Relaxed structures: ScGaAlN3

One point defect at a time was put into ScGaAlN3: Sc vacancy; Sc interstitial; H interstitial. The perfect cell has 24 atoms. Its lattice was held, and the atoms relaxed.

A neutral Sc vacancy in ScGaAlN3 (Cmc21), 24-atom cell, spin-polarized, relaxed in r2SCAN:
23
Lattice="-3.2623 0 5.0469 -3.2623 0 -5.0469 -1.6311 -8.654 0" pbc="T T T"
Sc -3.405 -3.837 -3.106
N -3.256 -1.674 -3.083
Ga -4.914 -6.852 -2.504
N -5.066 -4.921 -2.525
Al -4.89 -0.894 -2.521
N -3.177 -3.563 -0.787
N -4.855 -0.895 -0.625
N -1.578 -0.883 -0.645
N -4.862 -7.005 -0.544
Sc -4.758 -4.906 -0.284
N -6.454 -3.667 -0.248
Al -6.466 -7.77 0.019
Al -3.27 -7.785 0.024
Ga -3.199 -1.793 -0.011
Ga -6.484 -1.749 0.01
N -6.532 -7.722 1.893
N -3.266 -7.749 1.901
N -4.933 -4.971 1.858
N -3.253 -1.758 1.955
Ga -4.894 -6.783 2.465
Al -4.884 -0.87 2.506
Sc -3.487 -3.787 2.737
N -4.874 -7.11 4.398

A neutral Sc vacancy in ScGaAlN3 (Cmc21), 24-atom cell, spin-polarized, relaxed in PBEsol:
23
Lattice="-3.2599 0 5.038 -3.2599 0 -5.038 -1.63 -8.645 0" pbc="T T T"
Sc -3.408 -3.844 -3.105
N -3.257 -1.685 -3.071
Ga -4.914 -6.836 -2.498
N -5.076 -4.902 -2.506
Al -4.894 -0.901 -2.514
N -3.145 -3.559 -0.853
N -4.847 -0.898 -0.613
N -1.579 -0.891 -0.636
N -4.858 -6.979 -0.537
Sc -4.729 -4.88 -0.301
N -6.439 -3.669 -0.238
Al -3.258 -7.764 0.022
Al -6.474 -7.745 0.013
Ga -6.478 -1.751 0.01
Ga -3.2 -1.82 -0.014
N -4.926 -4.966 1.836
N -6.534 -7.708 1.897
N -3.265 -7.74 1.907
N -3.255 -1.777 1.955
Ga -4.893 -6.774 2.479
Al -4.879 -0.873 2.499
Sc -3.505 -3.785 2.754
N -4.875 -7.092 4.394

A neutral Sc interstitial in ScGaAlN3 (Cmc21), 24-atom cell, spin-polarized, relaxed in r2SCAN:
25
Lattice="-3.2623 0 5.0469 -3.2623 0 -5.0469 -1.6311 -8.654 0" pbc="T T T"
Sc -4.899 -8.306 -3.938
N -4.621 -4.553 -3.584
N -3.222 -1.664 -3.067
N -3.331 -7.781 -2.686
Sc -3.143 -3.724 -2.546
Ga -4.464 -6.008 -2.404
Al -4.959 -1.087 -2.372
Al -6.406 -7.652 -0.872
Al -3.324 -7.591 -0.807
N -6.363 -3.726 -0.799
Sc -1.562 -4.908 -0.502
N -4.939 -0.907 -0.498
N -1.528 -0.887 -0.493
N -3.241 -3.576 -0.41
Sc -4.837 -4.891 -0.109
Ga -6.494 -2.047 -0.052
N -4.903 -7.118 0.007
Ga -3.242 -1.715 0.075
Ga -4.845 -6.97 1.89
N -3.27 -1.739 2.003
N -4.821 -5.006 2.087
Sc -3.117 -3.85 2.146
N -3.215 -7.893 2.335
Al -4.799 -1.023 2.678
N -4.846 -7.005 4.617

A neutral Sc interstitial in ScGaAlN3 (Cmc21), 24-atom cell, spin-polarized, relaxed in PBEsol:
25
Lattice="-3.2599 0 5.038 -3.2599 0 -5.038 -1.63 -8.645 0" pbc="T T T"
Sc -4.851 -8.33 -3.971
N -4.666 -4.561 -3.581
N -3.203 -1.679 -3.065
N -3.333 -7.773 -2.68
Sc -3.187 -3.735 -2.547
Ga -4.569 -6.043 -2.413
Al -4.925 -1.07 -2.376
Al -6.368 -7.614 -0.865
Al -3.316 -7.58 -0.794
N -6.369 -3.741 -0.801
Sc -1.572 -4.901 -0.508
N -4.927 -0.891 -0.494
N -1.512 -0.89 -0.479
N -3.263 -3.587 -0.42
Sc -4.85 -4.89 -0.097
Ga -6.475 -2.063 -0.057
N -4.875 -7.098 0.046
Ga -3.23 -1.718 0.069
Ga -4.835 -6.948 1.931
N -3.243 -1.725 1.997
N -4.85 -4.982 2.094
Sc -3.143 -3.83 2.141
N -3.14 -7.841 2.318
Al -4.786 -1.032 2.678
N -4.828 -6.991 4.588

A neutral H interstitial in ScGaAlN3 (Cmc21), 24-atom cell, relaxed in r2SCAN:
25
Lattice="-3.2623 0 5.0469 -3.2623 0 -5.0469 -1.6311 -8.654 0" pbc="T T T"
N -3.19 -1.717 -3.043
N -4.844 -4.983 -2.828
Ga -4.835 -6.912 -2.488
Sc -3.193 -3.791 -2.516
Al -4.841 -0.893 -2.508
N -4.819 -0.925 -0.617
N -1.56 -0.927 -0.605
N -4.841 -6.998 -0.543
N -6.628 -3.608 -0.512
Sc -4.952 -4.897 -0.274
N -3.218 -3.745 -0.295
Al -6.462 -7.801 0.016
Al -3.215 -7.795 0.016
Ga -3.196 -1.785 0.031
Sc -1.597 -5.013 0.054
Ga -6.434 -1.718 0.075
N -6.475 -7.772 1.904
N -3.206 -7.764 1.904
N -4.923 -5.001 1.934
N -3.203 -1.685 1.974
Sc -3.28 -3.807 2.14
Ga -4.846 -6.853 2.503
Al -4.819 -0.887 2.551
H -4.243 -3.303 4.053
N -4.835 -6.999 4.479

A neutral H interstitial in ScGaAlN3 (Cmc21), 24-atom cell, relaxed in PBEsol:
25
Lattice="-3.2599 0 5.038 -3.2599 0 -5.038 -1.63 -8.645 0" pbc="T T T"
N -3.186 -1.728 -3.034
N -4.839 -4.966 -2.82
Ga -4.83 -6.899 -2.483
Sc -3.186 -3.789 -2.505
Al -4.836 -0.896 -2.506
N -4.813 -0.929 -0.612
N -1.556 -0.932 -0.598
N -4.836 -6.978 -0.539
N -6.63 -3.613 -0.524
Sc -4.952 -4.884 -0.28
N -3.209 -3.752 -0.294
Al -6.456 -7.789 0.015
Al -3.211 -7.782 0.014
Ga -3.191 -1.791 0.031
Sc -1.59 -5.007 0.066
Ga -6.426 -1.726 0.074
N -6.469 -7.761 1.907
N -3.203 -7.752 1.906
N -4.923 -4.988 1.91
N -3.2 -1.695 1.973
Sc -3.281 -3.804 2.137
Ga -4.841 -6.836 2.497
Al -4.814 -0.892 2.547
H -4.269 -3.3 4.042
N -4.83 -6.981 4.471
